Relaxed structures: BaCd2S3

Hydrostatic pressure was applied to BaCd2S3. The atoms and the lattice relaxed at each pressure.

BaCd2S3 (Cmmm), unstable to distortion according to a learned potential, relaxed in PBEsol (VASP):
{"group": "Cmmm", "cell": {"a": 5.212, "b": 15.115, "c": 4.145}, "sites": [["Ba", "2d", 0, 0, 0.5], ["Cd", "4i", 0, 0.3317, 0], ["S", "2b", 0, 0.5, 0], ["S", "4i", 0, 0.1663, 0]]}

BaCd2S3 (Cmmm), at 1 GPa, relaxed in PBEsol (VASP):
{"group": "Cmmm", "cell": {"a": 5.182, "b": 15.086, "c": 4.059}, "sites": [["Ba", "2d", 0, 0, 0.5], ["Cd", "4i", 0, 0.3319, 0], ["S", "2b", 0, 0.5, 0], ["S", "4i", 0, 0.1665, 0]]}

BaCd2S3 (Cmmm), at 2 GPa, relaxed in PBEsol (VASP):
{"group": "Cmmm", "cell": {"a": 5.157, "b": 15.055, "c": 3.982}, "sites": [["Ba", "2d", 0, 0, 0.5], ["Cd", "4i", 0, 0.332, 0], ["S", "2b", 0, 0.5, 0], ["S", "4i", 0, 0.1666, 0]]}

BaCd2S3 (Cmmm), at 4 GPa, relaxed in PBEsol (VASP):
{"group": "Cmmm", "cell": {"a": 5.115, "b": 14.995, "c": 3.856}, "sites": [["Ba", "2d", 0, 0, 0.5], ["Cd", "4i", 0, 0.3323, 0], ["S", "2b", 0, 0.5, 0], ["S", "4i", 0, 0.167, 0]]}
